Relaxed structures: Si3GeSn2

Biaxial strain was applied to Si3GeSn2 in the (001) plane. Positive strain is tensile. Indices refer to the conventional cell of the ordered crystal (Imm2). On the tetragonal axes of the simpler crystal in which Ge and Sn aren't told apart, (001) is of the type {001}. The atoms and the rest of the lattice relaxed, so that the only stress is the imposed one.

Si3GeSn2 (Imm2), relaxed in r2SCAN (VASP):
{"group": "Imm2", "cell": {"a": 4.099, "b": 4.129, "c": 17.689}, "sites": [["Ge", "2b", 0, 0.5, 0.4849], ["Si", "2a", 0, 0, 0.265], ["Si", "2a", 0, 0, 0.9096], ["Si", "2b", 0, 0.5, 0.8374], ["Sn", "2a", 0, 0, 0.5748], ["Sn", "2b", 0, 0.5, 0.1783]]}

Si3GeSn2 (Imm2), relaxed in LDA (CP2K):
{"group": "Imm2", "cell": {"a": 4.05, "b": 4.078, "c": 17.342}, "sites": [["Ge", "2a", 0, 0, 0.4859], ["Si", "2a", 0, 0, 0.8373], ["Si", "2b", 0, 0.5, 0.2641], ["Si", "2b", 0, 0.5, 0.91], ["Sn", "2a", 0, 0, 0.1773], ["Sn", "2b", 0, 0.5, 0.5754]]}

Si3GeSn2 (Imm2), -2% biaxial strain in the (001) plane, relaxed in r2SCAN (VASP):
{"group": "Imm2", "cell": {"a": 4.018, "b": 4.046, "c": 17.971}, "sites": [["Ge", "2a", 0, 0, 0.4849], ["Si", "2a", 0, 0, 0.8374], ["Si", "2b", 0, 0.5, 0.2649], ["Si", "2b", 0, 0.5, 0.9097], ["Sn", "2a", 0, 0, 0.1782], ["Sn", "2b", 0, 0.5, 0.5748]]}

Si3GeSn2 (Imm2), -2% biaxial strain in the (001) plane, relaxed in PBE (VASP):
{"group": "Imm2", "cell": {"a": 4.043, "b": 4.088, "c": 18.19}, "sites": [["Ge", "2b", 0, 0.5, 0.4843], ["Si", "2a", 0, 0, 0.2656], ["Si", "2a", 0, 0, 0.9089], ["Si", "2b", 0, 0.5, 0.8376], ["Sn", "2a", 0, 0, 0.5744], ["Sn", "2b", 0, 0.5, 0.1792]]}

Si3GeSn2 (Imm2), -2% biaxial strain in the (001) plane, relaxed in LDA (CP2K):
{"group": "Imm2", "cell": {"a": 3.969, "b": 3.996, "c": 17.63}, "sites": [["Ge", "2a", 0, 0, 0.486], ["Si", "2a", 0, 0, 0.8373], ["Si", "2b", 0, 0.5, 0.2639], ["Si", "2b", 0, 0.5, 0.9102], ["Sn", "2a", 0, 0, 0.1772], ["Sn", "2b", 0, 0.5, 0.5753]]}

Si3GeSn2 (Imm2), -1% biaxial strain in the (001) plane, relaxed in r2SCAN (VASP):
{"group": "Imm2", "cell": {"a": 4.059, "b": 4.087, "c": 17.833}, "sites": [["Ge", "2b", 0, 0.5, 0.4849], ["Si", "2a", 0, 0, 0.2649], ["Si", "2a", 0, 0, 0.9097], ["Si", "2b", 0, 0.5, 0.8374], ["Sn", "2a", 0, 0, 0.5748], ["Sn", "2b", 0, 0.5, 0.1782]]}

Si3GeSn2 (Imm2), -1% biaxial strain in the (001) plane, relaxed in PBE (VASP):
{"group": "Imm2", "cell": {"a": 4.085, "b": 4.129, "c": 18.02}, "sites": [["Ge", "2b", 0, 0.5, 0.4844], ["Si", "2a", 0, 0, 0.2655], ["Si", "2a", 0, 0, 0.9089], ["Si", "2b", 0, 0.5, 0.8376], ["Sn", "2a", 0, 0, 0.5745], ["Sn", "2b", 0, 0.5, 0.1791]]}

Si3GeSn2 (Imm2), -1% biaxial strain in the (001) plane, relaxed in LDA (CP2K):
{"group": "Imm2", "cell": {"a": 4.01, "b": 4.037, "c": 17.483}, "sites": [["Ge", "2a", 0, 0, 0.486], ["Si", "2a", 0, 0, 0.8373], ["Si", "2b", 0, 0.5, 0.264], ["Si", "2b", 0, 0.5, 0.9101], ["Sn", "2a", 0, 0, 0.1773], ["Sn", "2b", 0, 0.5, 0.5754]]}

Si3GeSn2 (Imm2), +1% biaxial strain in the (001) plane, relaxed in r2SCAN (VASP):
{"group": "Imm2", "cell": {"a": 4.141, "b": 4.17, "c": 17.551}, "sites": [["Ge", "2a", 0, 0, 0.4849], ["Si", "2a", 0, 0, 0.8375], ["Si", "2b", 0, 0.5, 0.265], ["Si", "2b", 0, 0.5, 0.9096], ["Sn", "2a", 0, 0, 0.1783], ["Sn", "2b", 0, 0.5, 0.5748]]}

Si3GeSn2 (Imm2), +1% biaxial strain in the (001) plane, relaxed in PBE (VASP):
{"group": "Imm2", "cell": {"a": 4.167, "b": 4.213, "c": 17.718}, "sites": [["Ge", "2a", 0, 0, 0.4844], ["Si", "2a", 0, 0, 0.8376], ["Si", "2b", 0, 0.5, 0.2655], ["Si", "2b", 0, 0.5, 0.9088], ["Sn", "2a", 0, 0, 0.1791], ["Sn", "2b", 0, 0.5, 0.5746]]}

Si3GeSn2 (Imm2), +1% biaxial strain in the (001) plane, relaxed in LDA (CP2K):
{"group": "Imm2", "cell": {"a": 4.091, "b": 4.119, "c": 17.196}, "sites": [["Ge", "2b", 0, 0.5, 0.4858], ["Si", "2a", 0, 0, 0.2642], ["Si", "2a", 0, 0, 0.9099], ["Si", "2b", 0, 0.5, 0.8374], ["Sn", "2a", 0, 0, 0.5753], ["Sn", "2b", 0, 0.5, 0.1774]]}

Si3GeSn2 (Imm2), +2% biaxial strain in the (001) plane, relaxed in r2SCAN (VASP):
{"group": "Imm2", "cell": {"a": 4.182, "b": 4.211, "c": 17.407}, "sites": [["Ge", "2b", 0, 0.5, 0.4848], ["Si", "2a", 0, 0, 0.2651], ["Si", "2a", 0, 0, 0.9095], ["Si", "2b", 0, 0.5, 0.8375], ["Sn", "2a", 0, 0, 0.5748], ["Sn", "2b", 0, 0.5, 0.1783]]}

Si3GeSn2 (Imm2), +2% biaxial strain in the (001) plane, relaxed in PBE (VASP):
{"group": "Imm2", "cell": {"a": 4.208, "b": 4.255, "c": 17.57}, "sites": [["Ge", "2b", 0, 0.5, 0.4843], ["Si", "2a", 0, 0, 0.2656], ["Si", "2a", 0, 0, 0.9087], ["Si", "2b", 0, 0.5, 0.8377], ["Sn", "2a", 0, 0, 0.5746], ["Sn", "2b", 0, 0.5, 0.1791]]}

Si3GeSn2 (Imm2), +2% biaxial strain in the (001) plane, relaxed in LDA (CP2K):
{"group": "Imm2", "cell": {"a": 4.131, "b": 4.16, "c": 17.046}, "sites": [["Ge", "2a", 0, 0, 0.4857], ["Si", "2a", 0, 0, 0.8375], ["Si", "2b", 0, 0.5, 0.2643], ["Si", "2b", 0, 0.5, 0.9098], ["Sn", "2a", 0, 0, 0.1775], ["Sn", "2b", 0, 0.5, 0.5753]]}

Si3GeSn2 (Imm2), +2% biaxial strain in the (001) plane, other dimensions held, relaxed in r2SCAN (VASP):
{"group": "Imm2", "cell": {"a": 4.182, "b": 4.211, "c": 17.691}, "sites": [["Ge", "2a", 0, 0, 0.4851], ["Si", "2a", 0, 0, 0.8374], ["Si", "2b", 0, 0.5, 0.2648], ["Si", "2b", 0, 0.5, 0.9096], ["Sn", "2a", 0, 0, 0.1782], ["Sn", "2b", 0, 0.5, 0.5749]]}

Si3GeSn2 (Imm2), +2% biaxial strain in the (001) plane, other dimensions held, relaxed in PBE (VASP):
{"group": "Imm2", "cell": {"a": 4.208, "b": 4.255, "c": 17.871}, "sites": [["Ge", "2b", 0, 0.5, 0.4846], ["Si", "2a", 0, 0, 0.2654], ["Si", "2a", 0, 0, 0.9088], ["Si", "2b", 0, 0.5, 0.8375], ["Sn", "2a", 0, 0, 0.5747], ["Sn", "2b", 0, 0.5, 0.179]]}

Si3GeSn2 (Imm2), +2% biaxial strain in the (001) plane, other dimensions held, relaxed in LDA (CP2K):
{"group": "Imm2", "cell": {"a": 4.131, "b": 4.16, "c": 17.339}, "sites": [["Ge", "2b", 0, 0.5, 0.486], ["Si", "2a", 0, 0, 0.264], ["Si", "2a", 0, 0, 0.91], ["Si", "2b", 0, 0.5, 0.8373], ["Sn", "2a", 0, 0, 0.5755], ["Sn", "2b", 0, 0.5, 0.1773]]}
